Crystal record: Ta3WHfC5 (Imm2)

Ta3WHfC5 was modelled from Ta3WVC5 (Imm2; itself made from TaC by substitution) by replacing V by Hf.

Method
We optimised the atoms and lattice with plane-wave PBEsol in VASP, keeping the symmetry. For comparison we relaxed it with the machine-learned potential PET-MAD-S 1.6.

Computing times, on virtual CPUs of a shared server
Method | k-points | One run
PBEsol (VASP) | 10×10×10 | 2.9 min on 4 CPUs
SCAN (VASP) | 10×10×10 | 5.7 min on 8 CPUs
PET-MAD-S 1.6 | n/a | under 1 s on 1 CPU
One run is the wall time to compute the 10-atom cell from scratch, at fixed geometry with those k-points, plus any analysis of its bands, orbitals and charges, which differs between methods.

A machine-learned potential finds that this structure, once disturbed, distorts and gains at least 5 meV per atom. The density of states is a broadened average over interpolated bands, and can be 20% or more from the value at the Fermi level itself. The formation energy's elemental references include diamond-cubic C.

Structure
The crystal is orthorhombic (Imm2). Its primitive cell in fractional coordinates:
a, b, c = 3.142, 4.451, 8.334 Å; α, β, γ = 105.49°, 100.87°, 90°
C 0.8029 0.3029 0.6057
C 0.1998 0.6998 0.3996
C 0.5961 0.0961 0.1923
C 0 0.5 0.0001
C 0.4011 0.9011 0.8022
Hf 0.1994 0.1994 0.3988
Ta 0.4017 0.4017 0.8034
Ta 0.8015 0.8015 0.6029
Ta 0.5985 0.5985 0.197
W 0.999 0.999 0.9979

Stability
At 0 K, PET-MAD-S 1.6 finds it unstable, with imaginary vibration at the zone centre (down to 47i cm⁻¹).

Properties
Formation energy (eV/atom): PBEsol gives −0.589, PET-MAD-S 1.6 gives −0.634
Volume per atom (Å³): PBEsol gives 11.02, PET-MAD-S 1.6 gives 11.16
Density of states at E_F (states/eV per atom): PBEsol gives 0.33

It has no band gap in PBEsol, and the states at the Fermi level are mainly Ta d and W d.